Hexagonal ZrAuPb from first principles

This crystal was derived from ZrAuGa (P-6m2) by replacing Ga by Pb.

The geometry is from r2SCAN (our DFT code, 500 eV cutoff) under symmetry constraints. Values from PBEsol (our DFT code), the machine-learned potential PET-OMAD-S and the hybrid HSE06 (our DFT code) follow a separate relaxation.

Computing times, on virtual CPUs of a shared AMD EPYC server
Method | k-points | One run
r2SCAN (our DFT code) | 10×10×5 | 45 s on 1 CPU
r2SCAN (VASP) | 10×10×5 | not given
PBEsol (our DFT code) | 10×10×5 | 45 s on 1 CPU
v2-sregTM (VASP) | 10×10×5 | not given
r2SCAN+SOC (our DFT code) | 10×10×5 | 1.8 min on 1 CPU
HSE06 (our DFT code) | 10×10×5 | 63 s on 8 CPUs
PET-OMAD-S | n/a | under 1 s on 1 CPU
One run is the wall time to compute the 6-atom cell from scratch, at fixed geometry with those k-points, plus any analysis of its bands, orbitals and charges, which differs between methods.

A machine-learned potential finds that this structure, once disturbed, distorts and gains at least 75 meV per atom.

data_ZrAuPb
_symmetry_space_group_name_H-M 'P-6m2'
_symmetry_Int_Tables_number 187
_cell_length_a 4.753
_cell_length_b 4.753
_cell_length_c 6.718
_cell_angle_alpha 90
_cell_angle_beta 90
_cell_angle_gamma 120
loop_
_atom_site_label
_atom_site_fract_x
_atom_site_fract_y
_atom_site_fract_z
Pb1 0.6667 0.3333 0.263
Zr1 0 0 0
Zr2 0 0 0.5
Au1 0.3333 0.6667 0.2077

Property | Method and value
Formation energy (eV/atom) | r2SCAN gives −0.212, PBEsol gives −0.202, PET-OMAD-S gives −0.202, HSE06 gives −0.212
Volume per atom (Å³) | r2SCAN gives 21.90, PBEsol gives 21.29, PET-OMAD-S gives 21.31, HSE06 gives 21.69
Bulk modulus (GPa) | PBEsol gives 107, PET-OMAD-S gives 104, HSE06 gives 105
Shear modulus (GPa) | PBEsol gives 34, PET-OMAD-S gives 30, HSE06 gives 37
Debye temperature from elasticity (K) | PBEsol gives 195, PET-OMAD-S gives 184, HSE06 gives 205

It has no band gap in r2SCAN.

At 0 K, r2SCAN finds it unstable, with imaginary vibration at the zone centre (down to 27i cm⁻¹).